Computed properties of RbK2P (Pm-3m)

This crystal was modelled from RbK2P (Fm-3m) by rearranging the P and Rb atoms into a pattern of space group Pm-3m.

Structure relaxed by r2SCAN in our DFT code. Also run on that structure: the hybrid HSE06 (our DFT code). Relaxed separately: PBEsol (our DFT code) and the machine-learned potential SevenNet-l3i5.

Computing times, on virtual CPUs of a shared Intel Xeon server
Method | k-points | One run
r2SCAN (our DFT code) | 4×4×4 | 2 min on 1 CPU
r2SCAN (VASP) | 4×4×4 | not given
PBEsol (our DFT code) | 4×4×4 | 60 s on 1 CPU
r2SCAN+SOC (our DFT code) | 4×4×4 | 62 s on 4 CPUs
TASK (VASP) | 4×4×4 | not given
HSE06 (our DFT code) | 4×4×4 | 68 s on 8 CPUs
HSE12s (VASP) | 2×2×2 | not given
SevenNet-l3i5 | n/a | under 1 s on 1 CPU
One run is the wall time to compute the 16-atom cell from scratch, at fixed geometry with those k-points, plus any analysis of its bands, orbitals and charges, which differs between methods.

A machine-learned potential finds that this structure, once disturbed, distorts and gains at least 176 meV per atom. The formation energy's elemental references include orthorhombic P. HSE06 tends to make a metal's bands too wide and its moments too large, so a GGA is often nearer to measurement. The density of states is a broadened average over interpolated bands, and can be 20% or more from the value at the Fermi level itself.

Method | Formation energy (eV/atom) | Volume per atom (Å³) | Bulk modulus (GPa) | Density of states within 0.4 eV of E_F (states/eV per atom)
r2SCAN | −0.084 | 40.70 | n/a | 0.45
HSE06 | n/a | n/a | n/a | 0.39
PBEsol | −0.003 | 39.04 | n/a | 0.47
SevenNet-l3i5 | −0.092 | 40.47 | 9 | n/a

It has no band gap in r2SCAN, and the states at the Fermi level are mainly P p. It has none in HSE06 either.

At 0 K, PBEsol finds it unstable, with imaginary vibration at the zone centre (down to 35i cm⁻¹). In r2SCAN another ordering, of space group Fm-3m, lies 230 meV/atom lower.

Cubic, Pm-3m (No. 221), with a = 8.668 Å
P 3c (0, 1/2, 1/2), 1b (1/2, 1/2, 1/2)
Rb 1a (0, 0, 0), 3d (0, 0, 1/2)
K 8g (0.296, 0.296, 0.296)